Relaxed structures: RhHgPb4

In RhHgPb4, every Rh atom was replaced by Co, Ni or Pt. Each began in the structure of RhHgPb4, and the atoms and the lattice relaxed within its symmetry.

RhHgPb4 (I422), unstable to distortion according to a learned potential, relaxed in PBE (GPAW):
{"group": "I422", "cell": {"a": 7.376, "c": 5.769}, "sites": [["Hg", "2a", 0, 0, 0], ["Pb", "8j", 0.1578, 0.3422, 0.75], ["Rh", "2b", 0, 0, 0.5]]}

RhHgPb4 (I422), unstable to distortion according to a learned potential, relaxed in PBEsol (VASP):
{"group": "I422", "cell": {"a": 7.197, "c": 5.681}, "sites": [["Hg", "2a", 0, 0, 0], ["Pb", "8j", 0.1579, 0.3421, 0.75], ["Rh", "2b", 0, 0, 0.5]]}

RhHgPb4 (I422), unstable to distortion according to a learned potential, relaxed in revTPSS (VASP):
{"group": "I422", "cell": {"a": 7.184, "c": 5.692}, "sites": [["Hg", "2a", 0, 0, 0], ["Pb", "8j", 0.1581, 0.3419, 0.75], ["Rh", "2b", 0, 0, 0.5]]}

CoHgPb4 (I422), spin-polarized, unstable to distortion according to a learned potential, relaxed in PBEsol (VASP):
{"group": "I422", "cell": {"a": 7.271, "c": 5.534}, "sites": [["Co", "2b", 0, 0, 0.5], ["Hg", "2a", 0, 0, 0], ["Pb", "8j", 0.1587, 0.3413, 0.75]]}

CoHgPb4 (I422), spin-polarized, unstable to distortion according to a learned potential, relaxed in revTPSS (VASP):
{"group": "I422", "cell": {"a": 7.296, "c": 5.542}, "sites": [["Co", "2b", 0, 0, 0.5], ["Hg", "2a", 0, 0, 0], ["Pb", "8j", 0.1592, 0.3408, 0.75]]}

NiHgPb4 (I422), unstable to distortion according to a learned potential, relaxed in PBEsol (VASP):
{"group": "I422", "cell": {"a": 7.359, "c": 5.453}, "sites": [["Hg", "2a", 0, 0, 0], ["Ni", "2b", 0, 0, 0.5], ["Pb", "8j", 0.1591, 0.3409, 0.75]]}

NiHgPb4 (I422), unstable to distortion according to a learned potential, relaxed in revTPSS (VASP):
{"group": "I422", "cell": {"a": 7.335, "c": 5.474}, "sites": [["Hg", "2a", 0, 0, 0], ["Ni", "2b", 0, 0, 0.5], ["Pb", "8j", 0.1593, 0.3407, 0.75]]}

PtHgPb4 (I422), relaxed in PBEsol (VASP):
{"group": "I422", "cell": {"a": 7.389, "c": 5.595}, "sites": [["Hg", "2a", 0, 0, 0], ["Pb", "8j", 0.1584, 0.3416, 0.75], ["Pt", "2b", 0, 0, 0.5]]}

PtHgPb4 (I422), relaxed in revTPSS (VASP):
{"group": "I422", "cell": {"a": 7.374, "c": 5.613}, "sites": [["Hg", "2a", 0, 0, 0], ["Pb", "8j", 0.1586, 0.3414, 0.75], ["Pt", "2b", 0, 0, 0.5]]}
